Relaxed structures: VSn2S3Se3

Biaxial strain was applied to VSn2S3Se3 in the (0001) plane. Positive strain is tensile. Indices refer to the conventional cell of the ordered crystal (R3). The atoms and the rest of the lattice relaxed, so that the only stress is the imposed one.

VSn2S3Se3 (R3), relaxed in r2SCAN+D3(BJ)-ATM+SOC (our DFT code):
{"group": "R3", "cell": {"a": 6.414, "c": 17.658}, "sites": [["S", "9b", 0.0025, 0.6882, 0.7463], ["Se", "9b", 0.0372, 0.3686, 0.2503], ["Sn", "3a", 0, 0, 0.3292], ["Sn", "3a", 0, 0, 0.9942], ["V", "3a", 0, 0, 0.687]]}

VSn2S3Se3 (R3), relaxed in rev-vdW-DF2 (CP2K):
{"group": "R3", "cell": {"a": 6.548, "c": 17.123}, "sites": [["S", "9b", 0.032, 0.672, 0.9161], ["Se", "9b", 0.0036, 0.2923, 0.4203], ["Sn", "3a", 0, 0, 0.0086], ["Sn", "3a", 0, 0, 0.6718], ["V", "3a", 0, 0, 0.3106]]}

VSn2S3Se3 (R3), -1.2% biaxial strain in the (0001) plane, relaxed in r2SCAN+D3(BJ) (our DFT code):
{"group": "R3", "cell": {"a": 6.332, "c": 17.696}, "sites": [["S", "9b", 0.0026, 0.6867, 0.747], ["Se", "9b", 0.0374, 0.3687, 0.2496], ["Sn", "3a", 0, 0, 0.3295], ["Sn", "3a", 0, 0, 0.9943], ["V", "3a", 0, 0, 0.6866]]}

VSn2S3Se3 (R3), -1.2% biaxial strain in the (0001) plane, relaxed in rVV10 (our DFT code):
{"group": "R3", "cell": {"a": 6.495, "c": 17.48}, "sites": [["S", "9b", 0.0264, 0.6709, 0.917], ["Se", "9b", 0.003, 0.2925, 0.4196], ["Sn", "3a", 0, 0, 0.008], ["Sn", "3a", 0, 0, 0.6719], ["V", "3a", 0, 0, 0.3102]]}

VSn2S3Se3 (R3), -1.2% biaxial strain in the (0001) plane, relaxed in r2SCAN+D3(BJ)-ATM+SOC (our DFT code):
{"group": "R3", "cell": {"a": 6.337, "c": 17.846}, "sites": [["S", "9b", 0.0022, 0.6864, 0.7463], ["Se", "9b", 0.0374, 0.3689, 0.2502], ["Sn", "3a", 0, 0, 0.3294], ["Sn", "3a", 0, 0, 0.9944], ["V", "3a", 0, 0, 0.6866]]}

VSn2S3Se3 (R3), -1.2% biaxial strain in the (0001) plane, relaxed in HSE06+D3(BJ) (our DFT code):
{"group": "R3", "cell": {"a": 6.257, "c": 17.009}, "sites": [["S", "9b", 0.022, 0.6713, 0.9169], ["Se", "9b", 0.0036, 0.2963, 0.4198], ["Sn", "3a", 0, 0, 0.0072], ["Sn", "3a", 0, 0, 0.6701], ["V", "3a", 0, 0, 0.3126]]}

VSn2S3Se3 (R3), +1.2% biaxial strain in the (0001) plane, relaxed in r2SCAN+D3(BJ) (our DFT code):
{"group": "R3", "cell": {"a": 6.485, "c": 17.313}, "sites": [["S", "9b", 0.0028, 0.6903, 0.7469], ["Se", "9b", 0.0368, 0.3678, 0.2496], ["Sn", "3a", 0, 0, 0.3292], ["Sn", "3a", 0, 0, 0.9938], ["V", "3a", 0, 0, 0.6875]]}

VSn2S3Se3 (R3), +1.2% biaxial strain in the (0001) plane, relaxed in rVV10 (our DFT code):
{"group": "R3", "cell": {"a": 6.653, "c": 17.05}, "sites": [["S", "9b", 0.0044, 0.6975, 0.75], ["Se", "9b", 0.043, 0.3733, 0.2467], ["Sn", "3a", 0, 0, 0.3274], ["Sn", "3a", 0, 0, 0.9919], ["V", "3a", 0, 0, 0.6905]]}

VSn2S3Se3 (R3), +1.2% biaxial strain in the (0001) plane, relaxed in r2SCAN+D3(BJ)-ATM+SOC (our DFT code):
{"group": "R3", "cell": {"a": 6.491, "c": 17.454}, "sites": [["S", "9b", 0.0026, 0.6901, 0.7463], ["Se", "9b", 0.0367, 0.3679, 0.2502], ["Sn", "3a", 0, 0, 0.3291], ["Sn", "3a", 0, 0, 0.9939], ["V", "3a", 0, 0, 0.6875]]}

VSn2S3Se3 (R3), +1.2% biaxial strain in the (0001) plane, relaxed in HSE06+D3(BJ) (our DFT code):
{"group": "R3", "cell": {"a": 6.409, "c": 16.657}, "sites": [["S", "9b", 0.0253, 0.6715, 0.9171], ["Se", "9b", 0.0037, 0.2967, 0.4196], ["Sn", "3a", 0, 0, 0.0076], ["Sn", "3a", 0, 0, 0.6707], ["V", "3a", 0, 0, 0.3116]]}

VSn2S3Se3 (R3), +2.4% biaxial strain in the (0001) plane, relaxed in r2SCAN+D3(BJ) (our DFT code):
{"group": "R3", "cell": {"a": 6.562, "c": 17.109}, "sites": [["S", "9b", 0.0257, 0.6697, 0.9198], ["Se", "9b", 0.0025, 0.2997, 0.4171], ["Sn", "3a", 0, 0, 0.0063], ["Sn", "3a", 0, 0, 0.6709], ["V", "3a", 0, 0, 0.3122]]}

VSn2S3Se3 (R3), +2.4% biaxial strain in the (0001) plane, relaxed in rVV10 (our DFT code):
{"group": "R3", "cell": {"a": 6.731, "c": 16.826}, "sites": [["S", "9b", 0.0046, 0.7001, 0.7503], ["Se", "9b", 0.0423, 0.3725, 0.2465], ["Sn", "3a", 0, 0, 0.327], ["Sn", "3a", 0, 0, 0.992], ["V", "3a", 0, 0, 0.6906]]}

VSn2S3Se3 (R3), +2.4% biaxial strain in the (0001) plane, relaxed in r2SCAN+D3(BJ)-ATM+SOC (our DFT code):
{"group": "R3", "cell": {"a": 6.568, "c": 17.244}, "sites": [["S", "9b", 0.0255, 0.6693, 0.9203], ["Se", "9b", 0.0023, 0.2996, 0.4165], ["Sn", "3a", 0, 0, 0.0062], ["Sn", "3a", 0, 0, 0.671], ["V", "3a", 0, 0, 0.3122]]}

VSn2S3Se3 (R3), +2.4% biaxial strain in the (0001) plane, relaxed in HSE06+D3(BJ) (our DFT code):
{"group": "R3", "cell": {"a": 6.485, "c": 16.468}, "sites": [["S", "9b", 0.0272, 0.6716, 0.9172], ["Se", "9b", 0.0038, 0.2972, 0.4196], ["Sn", "3a", 0, 0, 0.0077], ["Sn", "3a", 0, 0, 0.6709], ["V", "3a", 0, 0, 0.3112]]}

VSn2S3Se3 (R3), +2.4% biaxial strain in the (0001) plane, relaxed in rev-vdW-DF2 (CP2K):
{"group": "R3", "cell": {"a": 6.705, "c": 16.672}, "sites": [["S", "9b", 0.0372, 0.6725, 0.9155], ["Se", "9b", 0.0034, 0.2935, 0.4208], ["Sn", "3a", 0, 0, 0.0084], ["Sn", "3a", 0, 0, 0.6725], ["V", "3a", 0, 0, 0.3103]]}

VSn2S3Se3 (R3), +2.4% biaxial strain in the (0001) plane, other dimensions held, relaxed in r2SCAN+D3(BJ) (our DFT code):
{"group": "R3", "cell": {"a": 6.562, "c": 17.509}, "sites": [["S", "9b", 0.0249, 0.669, 0.9213], ["Se", "9b", 0.0019, 0.2991, 0.4155], ["Sn", "3a", 0, 0, 0.0061], ["Sn", "3a", 0, 0, 0.6712], ["V", "3a", 0, 0, 0.3123]]}

VSn2S3Se3 (R3), +2.4% biaxial strain in the (0001) plane, other dimensions held, relaxed in rVV10 (our DFT code):
{"group": "R3", "cell": {"a": 6.731, "c": 17.269}, "sites": [["S", "9b", 0.0034, 0.6989, 0.7486], ["Se", "9b", 0.0427, 0.3737, 0.2483], ["Sn", "3a", 0, 0, 0.3266], ["Sn", "3a", 0, 0, 0.9919], ["V", "3a", 0, 0, 0.6909]]}

VSn2S3Se3 (R3), +2.4% biaxial strain in the (0001) plane, other dimensions held, relaxed in r2SCAN+D3(BJ)-ATM+SOC (our DFT code):
{"group": "R3", "cell": {"a": 6.568, "c": 17.655}, "sites": [["S", "9b", 0.025, 0.6689, 0.9219], ["Se", "9b", 0.0017, 0.299, 0.4148], ["Sn", "3a", 0, 0, 0.006], ["Sn", "3a", 0, 0, 0.6713], ["V", "3a", 0, 0, 0.3123]]}

VSn2S3Se3 (R3), +2.4% biaxial strain in the (0001) plane, other dimensions held, relaxed in HSE06+D3(BJ) (our DFT code):
{"group": "R3", "cell": {"a": 6.485, "c": 16.837}, "sites": [["S", "9b", 0.0263, 0.6707, 0.9187], ["Se", "9b", 0.003, 0.2965, 0.418], ["Sn", "3a", 0, 0, 0.0074], ["Sn", "3a", 0, 0, 0.6714], ["V", "3a", 0, 0, 0.3113]]}
